Relaxed structures: ZrCo2

In ZrCo2, every Co atom was replaced by Ni or Rh. Each began in the structure of ZrCo2, and the atoms and the lattice relaxed within its symmetry.

ZrCo2 (Fd-3m), relaxed in r2SCAN (VASP):
{"group": "Fd-3m", "origin": 2, "cell": {"a": 6.839}, "sites": [["Co", "16d", 0, 0, 0.5], ["Zr", "8a", 0.125, 0.125, 0.125]]}

ZrCo2 (Fd-3m), relaxed in TM (VASP):
{"group": "Fd-3m", "origin": 2, "cell": {"a": 6.828}, "sites": [["Co", "16d", 0, 0, 0.5], ["Zr", "8a", 0.125, 0.125, 0.125]]}

ZrCo2 (Fd-3m), relaxed in vdW-DF-cx (SIESTA):
{"group": "Fd-3m", "origin": 2, "cell": {"a": 6.812}, "sites": [["Co", "16d", 0, 0, 0.5], ["Zr", "8a", 0.125, 0.125, 0.125]]}

ZrNi2 (Fd-3m), relaxed in r2SCAN (VASP):
{"group": "Fd-3m", "origin": 2, "cell": {"a": 6.915}, "sites": [["Ni", "16d", 0, 0, 0.5], ["Zr", "8a", 0.125, 0.125, 0.125]]}

ZrNi2 (Fd-3m), relaxed in TM (VASP):
{"group": "Fd-3m", "origin": 2, "cell": {"a": 6.895}, "sites": [["Ni", "16d", 0, 0, 0.5], ["Zr", "8a", 0.125, 0.125, 0.125]]}

ZrNi2 (Fd-3m), relaxed in vdW-DF-cx (SIESTA):
{"group": "Fd-3m", "origin": 2, "cell": {"a": 6.861}, "sites": [["Ni", "16d", 0, 0, 0.5], ["Zr", "8a", 0.125, 0.125, 0.125]]}

ZrRh2 (Fd-3m), unstable to distortion according to a learned potential, relaxed in PBEsol (VASP):
{"group": "Fd-3m", "origin": 2, "cell": {"a": 7.277}, "sites": [["Rh", "16d", 0, 0, 0.5], ["Zr", "8a", 0.125, 0.125, 0.125]]}

ZrRh2 (Fd-3m), unstable to distortion according to a learned potential, relaxed in TM (VASP):
{"group": "Fd-3m", "origin": 2, "cell": {"a": 7.318}, "sites": [["Rh", "16d", 0, 0, 0.5], ["Zr", "8a", 0.125, 0.125, 0.125]]}

ZrRh2 (Fd-3m), unstable to distortion according to a learned potential, relaxed in vdW-DF-cx (SIESTA):
{"group": "Fd-3m", "origin": 2, "cell": {"a": 7.302}, "sites": [["Rh", "16d", 0, 0, 0.5], ["Zr", "8a", 0.125, 0.125, 0.125]]}

ZrRh2 (Fd-3m), held on the lattice of ZrCo2, relaxed in r2SCAN (VASP):
{"group": "Fd-3m", "origin": 2, "cell": {"a": 6.839}, "sites": [["Rh", "16d", 0, 0, 0.5], ["Zr", "8a", 0.125, 0.125, 0.125]]}

ZrRh2 (Fd-3m), held on the lattice of ZrCo2, relaxed in PBEsol (VASP):
{"group": "Fd-3m", "origin": 2, "cell": {"a": 6.798}, "sites": [["Rh", "16d", 0, 0, 0.5], ["Zr", "8a", 0.125, 0.125, 0.125]]}

ZrRh2 (Fd-3m), held on the lattice of ZrCo2, relaxed in TM (VASP):
{"group": "Fd-3m", "origin": 2, "cell": {"a": 6.828}, "sites": [["Rh", "16d", 0, 0, 0.5], ["Zr", "8a", 0.125, 0.125, 0.125]]}

ZrRh2 (Fd-3m), held on the lattice of ZrCo2, relaxed in vdW-DF-cx (SIESTA):
{"group": "Fd-3m", "origin": 2, "cell": {"a": 6.812}, "sites": [["Rh", "16d", 0, 0, 0.5], ["Zr", "8a", 0.125, 0.125, 0.125]]}
